Relaxed structures from a DFT study of interstitial Mo in Si2ON2 (Cmc21)

They can include metastable forms and reference structures, such as a clean host or a free molecule. Learned potentials proposed many of the starting structures, and made any amorphous part.

A periodic cell (MoN64O32Si64, charge +3, atomic moments summing to 2.7 μB), relaxed in r2SCAN:
161
Lattice="-8.8846 0 9.712 8.8846 0 9.712 -8.8846 11.0019 0" pbc="T T T"
N -6.398 7.589 0.756
Si -1.563 4.663 2.43
Si -6.009 7.451 2.426
Si -7.299 10.196 2.424
Si -2.829 1.904 2.453
O -4.442 7.111 2.677
O -8.875 9.858 2.668
N -1.95 0.663 3.188
N 1.941 0.707 3.179
N -2.537 3.409 3.161
N -6.948 6.218 3.188
N -6.373 8.961 3.177
Si 1.589 0.845 4.848
Si -1.57 6.313 4.849
Si -5.995 9.098 4.845
Si -1.55 0.816 4.878
Si -6.015 3.618 4.893
Si -2.866 3.568 4.869
Si -7.321 6.361 4.862
Si -11.749 9.061 4.866
O 0.016 1.176 5.104
O -4.435 3.906 5.093
O -8.892 6.665 5.111
O -4.423 9.416 5.092
N -2.511 2.046 5.599
N -6.394 2.098 5.614
N 2.546 2.076 5.617
N -1.92 4.793 5.599
N -6.943 4.852 5.621
N -2.516 7.541 5.598
N -6.384 7.596 5.609
N -10.795 10.297 5.604
N -6.925 10.34 5.608
Si -6.015 1.944 7.295
Si -2.879 1.907 7.281
Si 2.853 1.951 7.282
Si -1.567 4.644 7.28
Si -7.314 4.688 7.296
Si 1.557 4.705 7.266
Si -11.765 7.399 7.281
Si -6.013 7.426 7.272
Si -2.867 7.386 7.268
Si -1.544 10.133 7.255
Si -10.461 10.15 7.288
Si -7.325 10.172 7.258
O -4.45 1.587 7.52
O -8.88 4.332 7.55
O 0.007 4.324 7.537
O -4.445 7.121 7.552
O -8.879 9.85 7.558
O 4.42 1.51 7.769
N -6.959 0.711 8.04
N -1.942 0.668 8.03
N 1.917 0.706 8.033
N -2.497 3.41 8.035
N -6.371 3.458 8.042
N 2.52 3.465 8.027
N -10.836 6.154 8.039
N -6.952 6.209 8.043
N -1.95 6.151 8.034
N 1.928 6.201 8.038
N -11.386 8.908 8.032
N -2.458 8.895 8.026
N -6.371 8.96 8.031
Si -1.634 0.805 9.709
Si 7.368 0.786 9.678
Si -7.298 0.859 9.718
Si 1.483 0.867 9.667
Si -11.756 3.605 9.68
Si -6.002 3.604 9.717
Si -2.874 3.566 9.709
Si 2.872 3.69 9.679
Si -10.449 6.316 9.705
Si -7.318 6.339 9.715
Si -1.576 6.288 9.707
Si 1.55 6.372 9.706
Si -2.778 9.015 9.687
Si -14.902 9.097 9.711
Si -11.77 9.05 9.704
Si -5.989 9.052 9.676
O -4.38 9.492 9.9
O -0.037 1.13 10.014
O -8.89 1.215 9.983
O -4.433 3.929 9.961
O 4.447 3.911 9.971
O -8.886 6.661 9.975
O -0.02 6.669 9.962
O -13.331 9.399 9.966
Mo 4.266 0.755 10.11
N 6.219 1.957 10.397
N 2.563 2.083 10.427
N -10.843 10.296 10.45
N -6.379 2.095 10.471
N -2.523 2.053 10.466
N -10.794 4.77 10.458
N -6.932 4.844 10.475
N -1.924 4.786 10.469
N 1.926 4.846 10.471
N -11.397 7.536 10.457
N -2.516 7.533 10.467
N -6.389 7.613 10.473
N -15.837 10.343 10.459
N -1.955 10.317 10.473
N -6.667 10.482 10.476
O 4.396 1.447 12.139
Si -6.002 1.942 12.142
Si -2.871 1.902 12.143
Si -1.566 4.647 12.146
Si -7.314 4.683 12.145
Si -11.751 7.408 12.133
Si -10.438 10.156 12.111
Si 2.773 1.984 12.202
Si 1.563 4.728 12.152
Si -6.015 7.436 12.158
Si -2.871 7.394 12.153
O -8.826 9.86 12.206
Si -1.559 10.141 12.161
Si -7.257 10.207 12.156
O -4.44 1.589 12.406
O -8.885 4.319 12.397
O 0.015 4.33 12.396
O -4.448 7.093 12.377
N -1.924 0.658 12.885
N 1.902 0.729 12.917
N -2.484 3.404 12.905
N -6.371 3.453 12.899
N 2.534 3.486 12.9
N -10.836 6.155 12.889
N -6.967 6.211 12.889
N -1.94 6.159 12.896
N -11.328 8.907 12.889
N -2.507 8.918 12.892
N -6.34 8.975 12.894
Si -1.595 0.808 14.564
Si 1.537 0.858 14.616
Si -6 3.609 14.565
Si -2.876 3.567 14.569
Si -1.571 6.311 14.57
Si -7.321 6.353 14.568
Si -11.743 9.056 14.552
Si -5.999 9.102 14.588
O -0.034 1.181 14.844
O -4.434 3.929 14.835
O -8.892 6.665 14.818
O -4.428 9.429 14.825
N -2.579 2.022 15.329
N -6.942 4.837 15.315
N -1.923 4.788 15.318
N -2.514 7.543 15.318
N -6.387 7.591 15.319
N -10.808 10.29 15.311
N -6.944 10.345 15.324
Si -2.87 1.893 17.003
Si -1.558 4.661 16.985
Si -6.013 7.437 16.995
Si -7.296 10.191 17.006
O -4.451 7.076 17.246
O -8.867 9.857 17.259
N -1.956 0.638 17.747
N -2.508 3.406 17.738
N -6.371 8.95 17.747

A periodic cell (MoN64O32Si64, charge +3, atomic moments summing to 2.7 μB), relaxed in r2SCAN:
161
Lattice="-8.8846 0 9.712 8.8846 0 9.712 -8.8846 11.0019 0" pbc="T T T"
Si -2.882 3.563 0.012
N -6.367 7.562 0.764
Si -2.876 1.904 2.425
Si -1.584 4.674 2.422
Si -6.004 7.422 2.436
Si -7.313 10.159 2.44
O -4.442 7.081 2.707
O -8.882 9.836 2.681
N -1.934 0.676 3.177
N 1.935 0.675 3.189
N -2.544 3.441 3.185
N -6.943 6.18 3.183
N -6.38 8.927 3.194
Si -1.546 0.802 4.837
Si -6.057 3.575 4.847
Si -2.826 3.576 4.847
Si -7.327 6.35 4.838
Si -1.557 6.352 4.838
Si 1.577 0.823 4.869
Si -11.76 9.082 4.857
Si -6.009 9.076 4.862
O 0.005 1.159 5.118
O -8.889 6.646 5.13
O -4.442 9.39 5.132
O -4.442 3.953 5.302
N -6.392 2.059 5.599
N -2.491 2.061 5.599
N 2.504 2.064 5.613
N -6.956 4.824 5.62
N -1.927 4.826 5.62
N -6.373 7.553 5.617
N -2.511 7.554 5.617
N -10.815 10.318 5.615
N -6.942 10.307 5.616
Si -6.111 1.92 7.259
Si -2.773 1.921 7.259
Si 2.885 1.9 7.285
Si -7.46 4.729 7.258
Si -1.425 4.73 7.258
Si 1.657 4.669 7.294
Si -11.761 7.433 7.289
Si -6.024 7.392 7.28
Si -2.86 7.393 7.28
Si -10.437 10.144 7.281
Si -7.285 10.161 7.291
Si -1.599 10.162 7.29
O 4.443 1.533 7.522
O -4.442 2.115 7.518
O -8.966 4.312 7.548
Mo -4.443 4.308 7.495
O -4.442 6.762 7.494
O 0.08 4.312 7.55
O -8.864 9.85 7.556
N 1.945 0.67 8.043
N 2.553 3.417 8.043
N -6.447 3.498 8.015
N -2.439 3.5 8.015
N -10.849 6.185 8.044
N 1.966 6.183 8.044
N -6.309 8.911 8.031
N -2.576 8.912 8.03
N -6.886 0.663 8.054
N -1.997 0.665 8.053
N -6.98 6.177 8.051
N -1.903 6.179 8.05
N -11.375 8.936 8.05
O -4.443 3.99 9.609
Si -7.3 0.804 9.734
Si -1.584 0.806 9.734
Si 1.56 0.822 9.71
Si 7.326 0.822 9.71
Si 2.882 3.562 9.724
Si -10.485 6.323 9.717
Si 1.601 6.322 9.717
Si -7.345 6.352 9.74
Si -1.54 6.353 9.74
Si -14.892 9.069 9.721
Si -11.761 9.07 9.721
Si -6.005 9.077 9.728
Si -2.879 9.078 9.728
Si -6.112 3.582 9.757
Si -2.774 3.583 9.757
O -8.862 1.166 9.933
O -0.022 1.167 9.933
O 4.442 3.883 10.016
O -8.909 6.652 9.967
O 0.025 6.651 9.968
O -13.327 9.425 9.952
O -4.442 9.399 10.012
N -6.349 2.067 10.466
N -2.536 2.069 10.465
N 2.485 2.057 10.476
N 6.401 2.058 10.475
N -10.834 4.808 10.467
N -6.956 4.83 10.497
N -1.93 4.832 10.497
N 1.948 4.807 10.467
N -11.402 7.563 10.476
N -6.384 7.561 10.47
N -2.499 7.562 10.47
N -15.819 10.313 10.479
N -10.835 10.315 10.478
N -6.963 10.306 10.458
N -1.921 10.307 10.457
Si 2.876 1.903 12.137
Si 1.584 4.673 12.134
Si -11.765 7.423 12.148
Si -7.319 10.158 12.136
Si -1.567 10.159 12.136
Si -6.016 1.91 12.171
Si -2.869 1.912 12.17
Si -7.337 4.673 12.185
Si -1.548 4.674 12.185
Si -6.012 7.418 12.151
Si -2.872 7.419 12.151
Si -10.457 10.161 12.152
O -4.442 1.594 12.39
O 4.443 1.577 12.401
O -8.905 4.324 12.407
O 0.019 4.324 12.407
O -4.442 7.075 12.382
O -8.888 9.836 12.393
N -1.935 0.677 12.901
N 1.934 0.675 12.889
N -6.386 3.429 12.894
N -2.499 3.43 12.894
N 2.544 3.44 12.898
N -10.826 6.181 12.894
N -6.955 6.186 12.905
N -1.929 6.187 12.905
N -11.389 8.929 12.906
N -6.376 8.932 12.895
N -2.509 8.933 12.895
Si 1.547 0.801 14.549
Si -1.577 0.824 14.581
Si -6.009 3.572 14.573
Si -2.876 3.573 14.573
Si -7.3 6.333 14.583
Si -1.584 6.334 14.584
Si -11.761 9.077 14.574
Si -6.009 9.081 14.569
O -0.004 1.159 14.83
O -4.443 3.901 14.809
O -8.879 6.647 14.842
O -4.442 9.429 14.824
N -2.504 2.065 15.325
N -6.923 4.82 15.327
N -1.964 4.821 15.327
N -6.379 7.576 15.329
N -2.504 7.577 15.329
N -10.828 10.309 15.327
N -6.954 10.317 15.327
Si -2.884 1.901 16.997
Si -1.658 4.67 17.006
Si -6.008 7.432 17.001
Si -7.333 10.143 16.993
O -4.442 7.116 17.253
O -8.905 9.849 17.268
N -1.944 0.671 17.755
N -2.553 3.418 17.755
N -6.394 8.936 17.762

A periodic cell (MoN32O16Si32, charge +3, atomic moments summing to 2.7 μB), relaxed in r2SCAN:
81
Lattice="8.8846 -5.5009 0 -8.8846 -5.5009 0 0 -5.5009 -9.712" pbc="T T T"
Si -2.868 -12.925 -9.703
Si 2.88 -12.915 -9.693
Si -7.335 -10.158 -9.708
Si 1.545 -10.163 -9.676
Si 7.308 -10.188 -9.689
Si -2.895 -7.437 -9.701
Si 2.859 -7.398 -9.693
O -4.444 -12.584 -9.527
O -0.017 -15.328 -9.449
O 4.437 -12.568 -9.415
O -0.018 -9.819 -9.446
N -2.542 -14.458 -8.975
N 2.515 -14.439 -8.962
N -6.964 -11.673 -8.96
N -1.92 -11.702 -8.971
N 1.92 -11.686 -8.961
N 6.952 -11.712 -8.968
N -2.555 -8.969 -8.97
N 2.509 -8.929 -8.968
Si -1.548 -11.86 -7.312
Si 1.565 -11.837 -7.29
Si -6.021 -9.089 -7.299
Si -2.892 -9.113 -7.302
Si 2.859 -9.095 -7.296
Si 6 -9.111 -7.301
Si -1.589 -6.36 -7.295
Si 1.526 -6.341 -7.308
O 0.008 -12.17 -7.001
O 4.427 -9.377 -6.999
O -0.024 -6.669 -7.005
O -4.46 -9.472 -6.928
N -2.447 -13.112 -6.554
N 2.503 -13.082 -6.537
N -1.959 -10.355 -6.544
N 6.923 -10.351 -6.538
N -6.961 -10.329 -6.537
N 1.928 -10.327 -6.53
N -2.524 -7.606 -6.542
N 2.436 -7.586 -6.547
Si -1.57 -10.202 -4.898
Si 1.544 -10.188 -4.868
Si 2.841 -7.502 -4.915
Si 6.06 -7.508 -4.913
Si -6.006 -7.369 -4.89
Si -2.903 -7.407 -4.893
Si -1.591 -4.719 -4.875
Si 1.529 -4.671 -4.899
O 4.449 -7.087 -4.779
O -0.036 -9.876 -4.563
O -4.453 -7.073 -4.592
O -0.005 -4.416 -4.551
Mo -4.539 -10.441 -4.17
N 1.915 -11.702 -4.108
N -2.16 -11.634 -4.075
N -6.271 -8.995 -4.132
N -2.663 -9.032 -4.145
N 6.397 -8.961 -4.103
N 2.456 -8.93 -4.094
N -1.943 -6.232 -4.117
N 2.238 -6.071 -4.065
Si -1.531 -6.323 -2.451
Si 2.864 -9.091 -2.415
Si -2.794 -9.045 -2.383
O 0.061 -6.664 -2.351
Si -7.37 -6.292 -2.435
Si 1.635 -6.323 -2.401
Si 7.247 -6.349 -2.408
Si -2.882 -3.612 -2.422
Si 2.758 -3.511 -2.357
O -0.058 -12.168 -2.286
O -4.468 -9.401 -2.343
O 4.43 -9.464 -2.232
N -1.971 -10.331 -1.662
N 1.891 -10.299 -1.678
N -2.45 -7.564 -1.672
N 2.55 -7.559 -1.669
N 6.327 -7.587 -1.674
N -6.439 -7.527 -1.662
N -1.915 -4.831 -1.687
N 1.931 -4.801 -1.651
Si -1.579 -4.679 -0.003

A periodic cell (MoN64O32Si64, charge +3, atomic moments summing to 2.7 μB), relaxed in r2SCAN:
161
Lattice="-8.8846 0 9.712 8.8846 0 9.712 -8.8846 11.0019 0" pbc="T T T"
Si -2.87 3.57 0.025
N -6.377 7.586 0.762
Si -2.875 1.906 2.433
Si -1.582 4.663 2.438
Si -6.007 7.432 2.444
Si -7.312 10.176 2.442
O -4.441 7.082 2.677
O -8.879 9.832 2.695
N -1.941 0.665 3.186
N 1.945 0.687 3.19
N -2.506 3.421 3.18
N -6.954 6.198 3.185
N -6.371 8.944 3.187
Si -11.759 9.116 4.828
Si -1.564 0.823 4.853
Si 1.566 0.815 4.859
Si -6.009 3.576 4.857
Si -2.879 3.562 4.853
Si -7.299 6.335 4.861
Si -1.598 6.317 4.856
Si -6.005 9.085 4.863
O 0.003 1.153 5.119
O -4.442 3.898 5.117
O -8.9 6.649 5.14
O -4.437 9.405 5.116
N -2.505 2.048 5.606
N -6.382 2.062 5.61
N 2.487 2.085 5.624
N -6.948 4.819 5.598
N -1.946 4.807 5.594
N -6.392 7.577 5.614
N -2.489 7.567 5.612
N -10.798 10.284 5.611
N -6.933 10.325 5.62
Si -6.009 1.939 7.284
Si -2.864 1.925 7.282
Si 2.871 1.918 7.307
Si -7.317 4.681 7.268
Si -1.55 4.669 7.257
Si 1.631 4.687 7.316
Si -6.004 7.423 7.283
Si -2.867 7.412 7.284
Si -11.674 7.462 7.339
Si -10.43 10.196 7.291
Si -7.302 10.171 7.293
Si -1.578 10.163 7.292
O -8.912 4.361 7.446
O 0.059 4.361 7.368
O -4.438 1.621 7.546
O 4.443 1.59 7.505
O -4.436 7.078 7.53
O -8.875 9.83 7.543
N -6.948 0.706 8.041
N -1.934 0.684 8.036
N 1.934 0.691 8.044
N -6.402 3.444 8.032
N -2.45 3.427 8.032
N -6.955 6.19 8.029
N -1.911 6.176 8.025
N -6.368 8.936 8.041
N -2.501 8.921 8.043
N -11.387 8.953 8.045
N 2.545 3.452 8.051
N -10.835 6.188 8.061
N 1.936 6.209 8.07
Si -7.319 0.849 9.717
Si -1.561 0.833 9.711
Si 1.572 0.833 9.721
Si 7.316 0.822 9.721
Si -6.003 3.589 9.696
Si -2.862 3.575 9.694
Si 2.885 3.581 9.743
Si -7.302 6.337 9.701
Si -1.577 6.325 9.702
Si -11.746 9.095 9.742
Si -6.002 9.091 9.71
Si -2.873 9.079 9.711
Si -10.44 6.331 9.751
Si 1.557 6.344 9.765
Si -14.901 9.113 9.755
O -4.432 3.918 9.937
O -13.322 9.415 9.943
O -8.887 1.168 9.97
O 0.004 1.166 9.969
O 4.451 3.927 9.985
O -8.872 6.673 9.965
O -0.011 6.675 9.978
O -4.437 9.417 9.983
N -6.374 2.08 10.458
N -2.509 2.061 10.453
N 2.509 2.068 10.472
N 6.377 2.055 10.47
N -10.81 4.812 10.469
N -6.94 4.825 10.457
N -1.926 4.809 10.453
N 1.941 4.825 10.473
N -2.534 7.548 10.462
N -11.392 7.569 10.467
N -6.354 7.565 10.464
N -15.833 10.342 10.48
N -10.809 10.322 10.47
N -6.944 10.318 10.466
N -1.928 10.305 10.466
Si -6.016 1.91 12.122
Si -2.86 1.899 12.12
Si 2.879 1.916 12.147
Si -7.333 4.664 12.108
Si -1.541 4.654 12.108
Si -11.758 7.421 12.149
Si -6.01 7.432 12.126
Si -2.869 7.414 12.128
Si -10.452 10.162 12.146
Si -7.325 10.181 12.131
Si -1.556 10.169 12.133
Si 1.591 4.675 12.154
O -4.44 1.64 12.409
O 4.443 1.57 12.4
O -8.888 4.358 12.412
O 0.017 4.359 12.407
O -8.882 9.828 12.402
O -4.444 7.061 12.504
N -1.944 0.67 12.897
N 1.94 0.676 12.899
N -6.419 3.427 12.881
N -2.442 3.407 12.876
N 2.513 3.431 12.895
N -10.812 6.187 12.892
N -6.933 6.178 12.889
N -1.954 6.159 12.888
N -11.388 8.93 12.896
N -6.382 8.932 12.894
N -2.494 8.916 12.892
Si -6.028 3.513 14.518
Si -2.803 3.51 14.521
Si -7.35 6.34 14.525
Si -1.544 6.313 14.531
Si -6 9.15 14.538
Si -1.566 0.8 14.567
Si 1.563 0.84 14.566
Si -11.756 9.075 14.571
O -4.418 3.943 14.662
O -0.005 1.155 14.826
O -4.436 9.426 14.824
O -8.877 6.611 14.866
Mo -4.54 6.106 15.222
N -2.492 2.059 15.331
N -6.258 7.52 15.298
N -2.653 7.482 15.286
N -10.823 10.309 15.329
N -6.962 10.306 15.328
N -6.646 4.942 15.361
N -2.12 4.879 15.354
Si -2.866 1.907 17.014
Si -1.6 4.666 17.024
Si -7.336 10.22 17.008
O -4.459 7.068 17.077
Si -6.113 7.493 17.076
O -8.886 9.837 17.253
N -1.936 0.677 17.757
N -2.527 3.435 17.759
N -6.384 8.982 17.771

A periodic cell (MoN32O16Si32, charge +1, atomic moments summing to 4.3 μB), relaxed in r2SCAN:
81
Lattice="8.8846 -5.5009 0 -8.8846 -5.5009 0 0 -5.5009 -9.712" pbc="T T T"
Mo -4.433 -10.346 -9.68
O 0.004 -15.311 -9.475
O -4.432 -12.643 -9.461
O 4.452 -12.571 -9.476
O 0.016 -9.81 -9.475
N -2.486 -14.431 -8.971
N 2.528 -14.424 -8.973
N -6.935 -11.668 -8.975
N -1.93 -11.668 -8.976
N 1.938 -11.673 -8.975
N 6.966 -11.673 -8.976
N -2.509 -8.923 -8.973
N 2.505 -8.93 -8.972
Si -1.566 -11.811 -7.291
Si 1.57 -11.8 -7.297
Si 2.882 -9.064 -7.297
Si 6.022 -9.064 -7.297
Si -6.021 -9.04 -7.267
Si -2.844 -9.04 -7.267
Si -1.55 -6.298 -7.297
Si 1.585 -6.31 -7.29
O 0.002 -12.136 -7.052
O 4.452 -9.398 -7.055
O 0.017 -6.635 -7.051
O -4.433 -9.329 -7.022
N -2.506 -13.045 -6.556
N 2.526 -7.543 -6.555
N 2.494 -13.035 -6.54
N -6.932 -10.296 -6.545
N -1.933 -10.296 -6.545
N 1.942 -10.292 -6.549
N 6.962 -10.292 -6.548
N -2.473 -7.534 -6.54
Si -1.562 -10.146 -4.868
Si 1.573 -10.148 -4.878
Si -6.003 -7.389 -4.869
Si -2.861 -7.39 -4.869
Si 2.883 -7.39 -4.881
Si 6.022 -7.39 -4.882
Si -1.552 -4.646 -4.878
Si 1.582 -4.645 -4.868
O 0.006 -9.818 -4.619
O -4.432 -7.058 -4.631
O 4.453 -7.073 -4.619
O 0.014 -4.316 -4.619
N -1.933 -11.658 -4.122
N 1.953 -11.653 -4.117
N -6.37 -8.905 -4.124
N -2.495 -8.906 -4.123
N 2.498 -8.901 -4.134
N 6.406 -8.901 -4.133
N -1.933 -6.152 -4.118
N 1.954 -6.157 -4.121
Si -2.863 -9.063 -2.454
Si 2.856 -9.039 -2.473
Si -7.309 -6.311 -2.453
Si -1.557 -6.311 -2.454
Si 1.58 -6.301 -2.452
Si 7.324 -6.3 -2.453
Si 2.883 -3.562 -2.454
Si -2.836 -3.538 -2.473
O 0.008 -12.133 -2.189
O -4.433 -9.382 -2.191
O 4.452 -9.388 -2.242
O 0.011 -6.632 -2.189
N -1.934 -10.297 -1.689
N 1.948 -10.289 -1.701
N -6.377 -7.551 -1.694
N -2.488 -7.551 -1.695
N 2.512 -7.542 -1.694
N 6.393 -7.542 -1.694
N -1.928 -4.789 -1.7
N 1.954 -4.796 -1.69
Si -2.825 -7.439 -0.023
Si 2.876 -7.385 -0.024
Si -7.331 -4.656 -0.027
Si -1.534 -4.655 -0.027
Si 1.584 -4.662 -0.019
Si 7.321 -4.661 -0.019
Si -2.857 -1.884 -0.024
Si 2.844 -1.938 -0.022

A periodic cell (MoN32O16Si32, charge +3, net moment 3 μB), relaxed in HSE06:
81
Lattice="8.8846 -5.5009 0 -8.8846 -5.5009 0 0 -5.5009 -9.712" pbc="T T T"
O 0.003 -15.328 -9.656
O 0.003 -9.819 -9.456
O -4.412 -12.653 -9.423
O 4.418 -12.652 -9.423
Mo 0.002 -13.197 -8.985
N -1.779 -11.764 -8.995
N 1.784 -11.764 -8.994
N -6.903 -11.681 -8.959
N 6.908 -11.682 -8.96
N -2.509 -8.958 -8.972
N 2.512 -8.957 -8.973
N -2.193 -14.327 -8.917
N 2.198 -14.327 -8.918
Si -6.084 -9.074 -7.264
Si 6.089 -9.075 -7.264
Si -2.921 -9.047 -7.304
Si 2.926 -9.046 -7.305
Si -1.569 -6.341 -7.281
Si 1.574 -6.341 -7.28
O 0.003 -12.134 -7.197
Si -1.66 -11.768 -7.226
Si 1.665 -11.768 -7.225
O -4.506 -9.395 -7.188
O 4.511 -9.395 -7.188
O 0.002 -6.69 -7.101
N -2.484 -13.058 -6.513
N 2.489 -13.058 -6.512
N -6.993 -10.315 -6.529
N -2 -10.287 -6.526
N 2.005 -10.287 -6.527
N 6.998 -10.315 -6.528
N -2.535 -7.556 -6.543
N 2.54 -7.556 -6.541
Si -2.875 -7.407 -4.86
Si 2.88 -7.406 -4.859
Si -1.577 -10.149 -4.847
Si 1.582 -10.15 -4.847
Si -6.001 -7.414 -4.827
Si 6.006 -7.414 -4.828
Si -1.552 -4.665 -4.842
Si 1.557 -4.665 -4.843
O 0.003 -9.828 -4.68
O -4.439 -7.068 -4.601
O 4.445 -7.067 -4.601
O 0.003 -4.312 -4.569
N -1.918 -11.679 -4.119
N 1.923 -11.679 -4.118
N -6.37 -8.936 -4.111
N -2.514 -8.923 -4.11
N 2.518 -8.923 -4.111
N 6.374 -8.936 -4.11
N -1.91 -6.19 -4.111
N 1.914 -6.19 -4.11
Si -2.901 -9.09 -2.456
Si 2.905 -9.089 -2.457
Si -7.31 -6.345 -2.447
Si -1.561 -6.337 -2.446
Si 1.566 -6.338 -2.445
Si 7.315 -6.345 -2.448
Si -2.865 -3.587 -2.44
Si 2.87 -3.586 -2.44
O 0.002 -12.11 -2.151
O -4.454 -9.401 -2.153
O 4.458 -9.401 -2.153
O 0.002 -6.701 -2.085
N -2.001 -10.344 -1.696
N 2.006 -10.344 -1.697
N -6.387 -7.581 -1.676
N -2.489 -7.585 -1.686
N 2.494 -7.585 -1.685
N 6.392 -7.581 -1.677
N -1.934 -4.833 -1.683
N 1.939 -4.833 -1.683
Si -7.274 -4.743 -0.063
Si 7.279 -4.743 -0.063
Si -2.875 -7.426 -0.045
Si 2.88 -7.425 -0.044
Si -1.548 -4.633 -0.037
Si 1.553 -4.634 -0.038
Si -2.88 -1.944 -0.017
Si 2.885 -1.943 -0.016

A periodic cell (MoN32O16Si32, charge +2, net moment 4 μB), relaxed in HSE06:
81
Lattice="8.8846 -5.5009 0 -8.8846 -5.5009 0 0 -5.5009 -9.712" pbc="T T T"
O -4.375 -12.619 -9.507
O 4.446 -12.56 -9.475
O -0.039 -9.801 -9.459
O -0.01 -15.406 -9.422
Mo -4.691 -10.463 -9.258
N -2.485 -14.501 -8.961
N 2.579 -14.415 -8.967
N 6.96 -11.765 -8.976
N -1.949 -11.719 -8.961
N 1.918 -11.649 -8.96
N -6.668 -11.548 -8.96
N -2.699 -9.068 -8.997
N 2.472 -8.9 -8.957
Si -1.579 -11.865 -7.273
Si 1.549 -11.766 -7.278
Si 2.882 -9.054 -7.278
Si 6.022 -9.128 -7.282
Si -1.509 -6.351 -7.308
Si 1.659 -6.28 -7.28
Si -2.852 -9.083 -7.237
Si -6.05 -8.987 -7.212
O 0.09 -6.638 -7.203
O 4.442 -9.434 -7.075
O -0.006 -12.147 -7.048
O -4.458 -9.299 -6.978
N -2.503 -13.11 -6.54
N 2.478 -12.992 -6.517
N -1.971 -10.358 -6.531
N 6.967 -10.361 -6.542
N -6.944 -10.265 -6.523
N 1.916 -10.26 -6.535
N -2.396 -7.601 -6.532
N 2.573 -7.518 -6.539
Si -1.568 -10.202 -4.854
Si 1.565 -10.129 -4.857
Si -2.841 -7.443 -4.867
Si 2.9 -7.376 -4.852
Si 6.023 -7.447 -4.861
Si -1.565 -4.697 -4.864
Si -5.994 -7.367 -4.847
Si 1.564 -4.63 -4.841
O -4.41 -7.083 -4.663
O -0.008 -9.839 -4.61
O 4.468 -7.079 -4.587
O -0.007 -4.329 -4.606
N -1.908 -11.724 -4.113
N 1.975 -11.627 -4.093
N -2.517 -8.968 -4.118
N 6.359 -8.974 -4.119
N -6.385 -8.885 -4.112
N 2.496 -8.885 -4.112
N -1.911 -6.213 -4.112
N 1.962 -6.139 -4.106
Si 2.859 -9.033 -2.451
Si -2.876 -3.611 -2.452
Si -2.869 -9.127 -2.448
Si -1.551 -6.365 -2.449
Si 7.329 -6.372 -2.441
Si -7.313 -6.304 -2.443
Si 1.574 -6.293 -2.441
Si 2.876 -3.565 -2.45
O 0.019 -12.162 -2.163
O -4.447 -9.393 -2.17
O 0.018 -6.64 -2.169
O 4.423 -9.415 -2.14
N -1.954 -10.372 -1.679
N 1.919 -10.273 -1.688
N -2.444 -7.629 -1.691
N 6.404 -7.62 -1.68
N -6.366 -7.541 -1.69
N 2.506 -7.532 -1.677
N -1.984 -4.871 -1.678
N 1.927 -4.781 -1.676
Si -2.766 -7.516 -0.03
Si 2.876 -7.336 -0.022
Si -1.574 -4.715 -0.026
Si 7.299 -4.747 -0.013
Si -7.354 -4.614 -0.039
Si 1.537 -4.64 -0.011
Si 2.889 -1.968 -0.045
Si -2.891 -1.95 -0.027

A periodic cell (MoN32O16Si32, charge +1, net moment 5 μB), relaxed in HSE06:
81
Lattice="8.8846 -5.5009 0 -8.8846 -5.5009 0 0 -5.5009 -9.712" pbc="T T T"
O -0.01 -15.37 -9.529
O -4.454 -12.628 -9.478
O 4.434 -12.627 -9.478
O -0.01 -9.878 -9.479
N -2.509 -14.461 -8.981
N 2.489 -14.461 -8.982
N -6.949 -11.709 -8.976
N -1.959 -11.701 -8.976
N 1.939 -11.701 -8.975
N 6.929 -11.709 -8.977
N -2.503 -8.953 -8.971
N 2.483 -8.954 -8.972
Mo -0.01 -14.419 -7.26
Si -1.617 -11.818 -7.306
Si 1.597 -11.818 -7.305
Si -5.996 -9.097 -7.311
Si -2.877 -9.091 -7.302
Si 2.857 -9.091 -7.303
Si 5.976 -9.097 -7.31
Si -1.584 -6.365 -7.308
Si 1.564 -6.366 -7.307
O -4.446 -9.436 -7.052
O 4.425 -9.437 -7.052
O -0.01 -6.679 -7.053
O -0.01 -12.12 -7.039
N -2.509 -13.09 -6.546
N 2.489 -13.09 -6.545
N -6.972 -10.329 -6.546
N -1.96 -10.328 -6.542
N 1.94 -10.328 -6.543
N 6.953 -10.328 -6.545
N -2.519 -7.581 -6.547
N 2.499 -7.582 -6.545
Si -1.58 -10.19 -4.868
Si 1.56 -10.191 -4.869
Si -2.891 -7.454 -4.869
Si 2.871 -7.453 -4.868
Si -6.027 -7.442 -4.861
Si 6.007 -7.442 -4.862
Si -1.597 -4.71 -4.839
Si 1.577 -4.711 -4.84
O -0.01 -9.863 -4.632
O -4.458 -7.124 -4.629
O 4.439 -7.124 -4.628
O -0.01 -4.423 -4.6
N -1.941 -11.708 -4.126
N 1.921 -11.708 -4.124
N -6.4 -8.955 -4.115
N -2.515 -8.958 -4.117
N 2.495 -8.959 -4.119
N 6.38 -8.954 -4.114
N -1.973 -6.214 -4.111
N 1.953 -6.214 -4.11
Si 2.869 -9.106 -2.45
Si -7.325 -6.362 -2.451
Si 7.305 -6.361 -2.452
Si -2.889 -9.106 -2.449
Si -1.581 -6.361 -2.442
Si 1.561 -6.363 -2.441
Si -2.88 -3.607 -2.439
Si 2.86 -3.606 -2.44
O -0.01 -12.173 -2.195
O -4.456 -9.429 -2.197
O 4.436 -9.428 -2.197
O -0.01 -6.686 -2.209
N -1.967 -10.355 -1.701
N 1.948 -10.354 -1.702
N -6.4 -7.598 -1.691
N -2.505 -7.602 -1.688
N 2.486 -7.602 -1.687
N 6.38 -7.598 -1.692
N -1.952 -4.849 -1.692
N 1.932 -4.849 -1.693
Si -2.886 -7.441 -0.025
Si 2.866 -7.44 -0.024
Si -7.299 -4.713 -0.042
Si -1.579 -4.689 -0.025
Si 1.559 -4.69 -0.025
Si 7.279 -4.712 -0.042
Si -2.882 -1.951 -0.024
Si 2.862 -1.951 -0.023
